Relaxed structures: PdSeS

One point defect at a time was put into PdSeS: Se-on-Pd antisite; O interstitial. The perfect cell has 24 atoms. Its lattice was held, and the atoms relaxed.

A neutral Se-on-Pd antisite in PdSeS (Pca21), 24-atom cell, relaxed in rev-vdW-DF2 (VASP):
24
Lattice="-5.7722 5.6764 0 5.7722 5.6764 0 0 -5.6764 -7.4296" pbc="T T T"
Pd 0.049 -1.39 -7.41
Pd -2.833 1.367 -7.427
Pd 0.056 4.286 -7.394
Pd 2.945 1.367 -7.341
S 5.151 0.781 -6.862
S -3.544 -0.787 -6.763
S 2.251 -0.807 -6.77
S -0.666 0.754 -6.699
Se -0.701 -1.902 -4.578
Se -3.433 2.079 -4.571
Se 2.23 1.993 -4.396
Se -0.651 3.703 -4.357
Pd -0.061 1.391 -3.69
Pd -2.944 4.31 -3.666
Pd 2.835 4.3 -3.683
Se -0.049 7.099 -3.707
S 0.616 -0.797 -3.095
S -2.272 0.826 -3.077
S 0.681 4.768 -2.864
S -2.401 6.44 -2.878
Se 0.687 2.031 -0.793
Se -2.223 3.625 -0.687
Se 3.587 3.65 -0.722
Se 0.69 7.679 -0.585

A neutral O interstitial in PdSeS (Pca21), 24-atom cell, relaxed in rev-vdW-DF2 (VASP):
25
Lattice="-5.7722 5.6764 0 5.7722 5.6764 0 0 -5.6764 -7.4296" pbc="T T T"
Pd 0.098 -1.446 -7.338
Pd -2.8 1.269 -7.111
S 5.154 0.761 -6.842
S -3.473 -0.946 -6.725
S -0.561 0.734 -6.693
S 2.213 -0.708 -6.614
Se -0.719 -2.031 -4.548
Se 2.084 1.933 -4.523
Se -3.673 2.048 -4.42
Se -0.843 3.611 -4.416
Pd 2.72 4.309 -4.077
Pd -0.176 7.03 -3.786
Pd -0.166 1.354 -3.689
Pd -3.067 4.293 -3.593
S 0.58 4.887 -3.227
S -2.36 0.709 -3.142
S -2.349 6.485 -3.077
S 0.483 -0.823 -3.013
O 3.048 3.543 -1.887
Se -2.129 3.609 -0.787
Se 0.677 7.634 -0.766
Se 0.795 1.985 -0.694
Se 3.614 3.504 -0.291
Pd 2.974 6.999 -0.098
Pd 0.122 9.945 -0.017
